Relaxed structures: BaLaNiBiO6

One point defect at a time was put into BaLaNiBiO6: Ba vacancy; Bi-on-La antisite. The perfect cell has 40 atoms. Its lattice was held, and the atoms relaxed.

BaLaNiBiO6 (Cm), relaxed in r2SCAN+SOC:
{"group": "Cm", "cell": {"a": 9.905, "b": 5.754, "c": 5.829, "beta": 124.41}, "sites": [["Ba", "2a", 0.0021, 0, 0.0011], ["Bi", "2a", 0.2509, 0, 0.7469], ["La", "2a", 0.495, 0, 0.4747], ["Ni", "2a", 0.2513, 0.5, 0.2511], ["O", "2a", 0.0166, 0.5, 0.9201], ["O", "2a", 0.4793, 0.5, 0.524], ["O", "4b", 0.2096, 0.2789, 0.4504], ["O", "4b", 0.2907, 0.2509, 0.0759]]}

A neutral Ba vacancy in BaLaNiBiO6 (Cm), 40-atom cell, relaxed in r2SCAN:
39
Lattice="-3.306 5.7519 4.7987 -3.306 -5.7519 4.7987 9.8981 0 0.0305" pbc="T T T"
O 4.65 0 0.285
Bi 6.767 0 1.135
O 3.508 -2.725 2.298
O 3.508 2.725 2.298
O -1.412 0 2.386
La -1.688 -2.89 2.545
La -1.688 2.89 2.545
O 5.951 -1.514 2.627
La 3.425 0 2.56
O 5.951 1.514 2.627
O 1.073 -1.285 2.738
O 1.073 1.285 2.738
Ni 4.92 -2.837 3.613
Ni 4.92 2.837 3.613
Ni -0.005 0 3.651
O -0.888 -4.275 4.433
O 3.897 -4.27 4.397
O -0.888 4.275 4.433
O 3.897 4.27 4.397
O -0.971 -1.474 4.549
O 3.982 -1.397 4.546
O 3.982 1.397 4.546
O -0.971 1.474 4.549
Ba 1.62 -2.878 4.838
Ba -3.295 0 4.797
Ba 1.62 2.878 4.838
O 6.157 -2.805 5.188
O 6.157 2.805 5.188
O 1.245 0 5.254
Bi -1.754 -3.042 5.993
Bi -1.754 3.042 5.993
Bi 3.259 0 6.177
O -4.682 0 7.054
O 2.701 -1.71 7.334
La -0.161 0 7.283
O 2.701 1.71 7.334
O -2.275 -1.318 7.358
O -2.275 1.318 7.358
Ni -3.307 0 8.387

A neutral Ba vacancy in BaLaNiBiO6 (Cm), 40-atom cell, relaxed in PBEsol:
39
Lattice="-3.285 5.7188 4.7853 -3.285 -5.7188 4.7853 9.8374 0 0.0319" pbc="T T T"
O 4.615 0 0.296
Bi 6.729 0 1.116
O 3.497 -2.674 2.283
O 3.497 2.674 2.283
O -1.413 0 2.418
La -1.68 -2.859 2.543
La -1.68 2.859 2.543
O 5.919 -1.49 2.637
La 3.433 0 2.562
O 5.919 1.49 2.637
O 1.093 -1.263 2.761
O 1.093 1.263 2.761
Ni 4.888 -2.814 3.602
Ni 4.888 2.814 3.602
Ni 0.004 0 3.654
O 3.852 -4.246 4.339
O 3.852 4.246 4.339
O -0.866 -4.238 4.392
O -0.866 4.238 4.392
O -0.966 -1.476 4.534
O 3.959 -1.382 4.525
O 3.959 1.382 4.525
O -0.966 1.476 4.534
Ba 1.609 -2.86 4.823
Ba -3.274 0 4.786
Ba 1.609 2.86 4.823
O 6.083 -2.79 5.192
O 6.083 2.79 5.192
O 1.207 0 5.261
Bi -1.75 -3.037 5.976
Bi -1.75 3.037 5.976
Bi 3.235 0 6.169
O -4.639 0 7.035
O 2.701 -1.739 7.312
O -2.25 -1.307 7.337
La -0.183 0 7.252
O -2.25 1.307 7.337
O 2.701 1.739 7.312
Ni -3.283 0 8.362

A neutral Ba vacancy in BaLaNiBiO6 (Cm), 40-atom cell, relaxed in r2SCAN+SOC:
39
Lattice="-3.3088 5.7541 4.7993 -3.3088 -5.7541 4.7993 9.9048 0 0.0293" pbc="T T T"
O 4.651 0 0.285
Bi 6.772 0 1.129
O 3.511 -2.725 2.299
O 3.511 2.725 2.299
O -1.417 0 2.387
La -1.689 -2.888 2.545
La -1.689 2.888 2.545
O 5.95 -1.515 2.629
La 3.435 0 2.562
O 5.95 1.515 2.629
O 1.076 -1.285 2.738
O 1.076 1.285 2.738
Ni 4.924 -2.838 3.612
Ni 4.924 2.838 3.612
Ni -0.005 0 3.651
O -0.89 -4.272 4.431
O 3.896 -4.274 4.393
O -0.89 4.272 4.431
O 3.896 4.274 4.393
O -0.971 -1.473 4.548
O 3.987 -1.4 4.546
O 3.987 1.4 4.546
O -0.971 1.473 4.548
Ba 1.62 -2.878 4.839
Ba -3.298 0 4.798
Ba 1.62 2.878 4.839
O 6.162 -2.807 5.192
O 6.162 2.807 5.192
O 1.244 0 5.257
Bi -1.758 -3.046 5.994
Bi -1.758 3.046 5.994
Bi 3.259 0 6.181
O -4.686 0 7.053
O 2.708 -1.715 7.331
La -0.17 0 7.279
O 2.708 1.715 7.331
O -2.279 -1.317 7.36
O -2.279 1.317 7.36
Ni -3.313 0 8.388

A neutral Bi-on-La antisite in BaLaNiBiO6 (Cm), 40-atom cell, relaxed in r2SCAN:
40
Lattice="-3.306 5.7519 4.7987 -3.306 -5.7519 4.7987 9.8981 0 0.0305" pbc="T T T"
O 4.465 0 0.414
Bi 6.498 0 1.297
O 3.578 -2.625 2.321
O -1.438 0 2.255
O 3.578 2.625 2.321
La -1.672 -2.863 2.496
O 0.954 -1.298 2.522
O 0.954 1.298 2.522
La -1.672 2.863 2.496
O 6.032 -1.583 2.742
La 3.181 0 2.672
O 6.032 1.583 2.742
Ni -0.01 0 3.515
Ni 4.936 -2.842 3.63
Ni 4.936 2.842 3.63
O -1.003 -4.309 4.418
O 3.882 -4.335 4.377
O -0.929 -1.437 4.409
O -0.929 1.437 4.409
O -1.003 4.309 4.418
O 3.882 4.335 4.377
O 4.031 -1.472 4.592
O 4.031 1.472 4.592
Ba 1.613 -2.812 4.83
Ba -3.278 0 4.832
O 1.486 0 4.755
Ba 1.613 2.812 4.83
O 6.168 -2.925 5.176
O 6.168 2.925 5.176
Bi -1.63 -2.873 5.996
Bi -1.63 2.873 5.996
Bi 3.254 0 6.097
O -4.645 0 7.074
O 2.699 -1.661 7.423
O 2.699 1.661 7.423
O -2.168 -1.247 7.55
O -2.168 1.247 7.55
Bi -0.203 0 7.559
Ni -3.32 0 8.453
Ba 3.239 0 9.616

A neutral Bi-on-La antisite in BaLaNiBiO6 (Cm), 40-atom cell, relaxed in PBEsol:
40
Lattice="-3.285 5.7188 4.7853 -3.285 -5.7188 4.7853 9.8374 0 0.0319" pbc="T T T"
O 4.401 0 0.449
Bi 6.452 0 1.272
O -1.427 0 2.244
O 3.562 -2.637 2.31
O 3.562 2.637 2.31
La -1.667 -2.839 2.493
O 0.969 -1.287 2.54
O 0.969 1.287 2.54
La -1.667 2.839 2.493
O 6.011 -1.576 2.737
La 3.16 0 2.666
O 6.011 1.576 2.737
Ni -0.015 0 3.516
Ni 4.91 -2.827 3.621
Ni 4.91 2.827 3.621
O -1.008 -4.274 4.382
O 3.874 -4.31 4.366
O -0.939 -1.434 4.391
O -0.939 1.434 4.391
O -1.008 4.274 4.382
O 3.874 4.31 4.366
O 3.991 -1.454 4.553
O 3.991 1.454 4.553
Ba 1.603 -2.799 4.807
Ba -3.268 0 4.801
O 1.445 0 4.788
Ba 1.603 2.799 4.807
O 6.12 -2.901 5.188
O 6.12 2.901 5.188
Bi -1.625 -2.852 5.98
Bi -1.625 2.852 5.98
Bi 3.236 0 6.082
O -4.606 0 7.04
O 2.702 -1.653 7.42
O 2.702 1.653 7.42
O -2.141 -1.24 7.533
Bi -0.168 0 7.5
O -2.141 1.24 7.533
Ni -3.297 0 8.423
Ba 3.224 0 9.591

A neutral Bi-on-La antisite in BaLaNiBiO6 (Cm), 40-atom cell, relaxed in r2SCAN+SOC:
40
Lattice="-3.3088 5.7541 4.7993 -3.3088 -5.7541 4.7993 9.9048 0 0.0293" pbc="T T T"
O 4.465 0 0.422
Bi 6.497 0 1.298
O 3.581 -2.611 2.321
O -1.44 0 2.254
O 3.581 2.611 2.321
La -1.671 -2.864 2.493
O 0.953 -1.3 2.518
O 0.953 1.3 2.518
La -1.671 2.864 2.493
O 6.043 -1.583 2.746
La 3.18 0 2.678
O 6.043 1.583 2.746
Ni -0.009 0 3.511
Ni 4.939 -2.84 3.628
Ni 4.939 2.84 3.628
O -1.009 -4.308 4.415
O 3.885 -4.334 4.372
O -0.929 -1.44 4.403
O -0.929 1.44 4.403
O -1.009 4.308 4.415
O 3.885 4.334 4.372
O 4.036 -1.473 4.596
O 4.036 1.473 4.596
O 1.498 0 4.742
Ba 1.613 -2.81 4.832
Ba -3.277 0 4.839
Ba 1.613 2.81 4.832
O 6.17 -2.929 5.176
O 6.17 2.929 5.176
Bi -1.63 -2.876 5.995
Bi -1.63 2.876 5.995
Bi 3.252 0 6.1
O -4.65 0 7.077
O 2.705 -1.667 7.42
O 2.705 1.667 7.42
O -2.177 -1.246 7.558
Bi -0.209 0 7.562
O -2.177 1.246 7.558
Ni -3.322 0 8.461
Ba 3.236 0 9.613
